ScSbSeTe2 (P21/m)

ScSbSeTe2 was modelled from BiSbSeTe2 (P21/m; itself made from Sb2SeTe2 by substitution) by replacing Bi by Sc.

Method
The geometry is from PBE+D3(BJ) (GPAW, 550 eV cutoff) under symmetry constraints. Single-point runs followed with the hybrid r2SCAN0 (VASP). Values from the machine-learned potential PET-OMAD-S+D3(BJ) follow a separate relaxation.

Computing times, on virtual CPUs of a shared server
Method | k-points | One run
PBE+D3(BJ) (GPAW) | 4×6×3 | 3.4 min on 4 CPUs
SCAN (VASP) | 4×6×3 | not given
r2SCAN0 (VASP) | 2×4×2 | not given
PET-OMAD-S+D3(BJ) | n/a | under 1 s on 1 CPU
One run is the wall time to compute the 10-atom cell from scratch, at fixed geometry with those k-points, plus any analysis of its bands, orbitals and charges, which differs between methods.

The r2SCAN0 k-mesh misses a band edge, which was reached by a step of 0.17 eV along the PBE+D3(BJ) bands. Spin-orbit coupling is left out of the properties listed below, though the crystal holds Te. In PBE+D3(BJ), the conduction edge lies off the points of symmetry and was only roughly located, which at times puts the electron mass 10% or more off.

Properties
Property | Method and value
Band gap (eV) | PBE+D3(BJ) gives 0.62, r2SCAN0 gives 1.96
Formation energy (eV/atom) | PBE+D3(BJ) gives −0.798, PET-OMAD-S+D3(BJ) gives −0.776
Volume per atom (Å³) | PBE+D3(BJ) gives 28.60, PET-OMAD-S+D3(BJ) gives 26.99
Bulk modulus (GPa) | PET-OMAD-S+D3(BJ) gives 41
Harmonic-mean electron mass (m_e) | PBE+D3(BJ) gives 0.633

In PBE+D3(BJ) the gap is indirect; the conduction edge is mainly Sc d.

Stability
At 0 K, local-orbital LDA in the program CP2K finds no imaginary vibration at the zone centre.

Structure
The crystal is monoclinic (P21/m). Its primitive cell in extended XYZ format, in Å:
10
Lattice="7.2973 0 -0.0896 0 4.0214 0 -2.5517 0 9.7784" pbc="T T T"
Se 0.334 3.016 4.972
Se 4.412 1.005 4.716
Sb 3.011 3.016 6.751
Sb 1.735 1.005 2.938
Te -1.848 3.016 8.264
Te 3.141 3.016 1.424
Te 1.605 1.005 8.265
Te 6.593 1.005 1.425
Sc 5.528 3.016 3.258
Sc -0.782 1.005 6.431